Relaxed structures: CdZnSeTe

Biaxial strain was applied to CdZnSeTe in the (0001) plane. Positive strain is tensile. Indices refer to the conventional cell of the ordered crystal (R3m). The atoms and the rest of the lattice relaxed, so that the only stress is the imposed one.

CdZnSeTe (R3m), -1.6% biaxial strain in the (0001) plane, relaxed in PBE (GPAW):
{"group": "R3m", "cell": {"a": 4.298, "c": 21.595}, "sites": [["Cd", "3a", 0, 0, 0.2472], ["Se", "3a", 0, 0, 0.8693], ["Te", "3a", 0, 0, 0.3787], ["Zn", "3a", 0, 0, 0.7548]]}

CdZnSeTe (R3m), -0.8% biaxial strain in the (0001) plane, relaxed in PBE (GPAW):
{"group": "R3m", "cell": {"a": 4.333, "c": 21.476}, "sites": [["Cd", "3a", 0, 0, 0.7533], ["Se", "3a", 0, 0, 0.1302], ["Te", "3a", 0, 0, 0.6209], ["Zn", "3a", 0, 0, 0.2456]]}

CdZnSeTe (R3m), +0.8% biaxial strain in the (0001) plane, relaxed in PBE (GPAW):
{"group": "R3m", "cell": {"a": 4.403, "c": 21.244}, "sites": [["Cd", "3a", 0, 0, 0.2457], ["Se", "3a", 0, 0, 0.8706], ["Te", "3a", 0, 0, 0.3798], ["Zn", "3a", 0, 0, 0.7539]]}

CdZnSeTe (R3m), +1.6% biaxial strain in the (0001) plane, relaxed in PBE (GPAW):
{"group": "R3m", "cell": {"a": 4.438, "c": 21.132}, "sites": [["Cd", "3a", 0, 0, 0.2453], ["Se", "3a", 0, 0, 0.871], ["Te", "3a", 0, 0, 0.3801], ["Zn", "3a", 0, 0, 0.7536]]}

CdZnSeTe (R3m), +1.6% biaxial strain in the (0001) plane, other dimensions held, relaxed in PBE (GPAW):
{"group": "R3m", "cell": {"a": 4.438, "c": 21.358}, "sites": [["Cd", "3a", 0, 0, 0.2456], ["Se", "3a", 0, 0, 0.8707], ["Te", "3a", 0, 0, 0.3798], ["Zn", "3a", 0, 0, 0.7539]]}
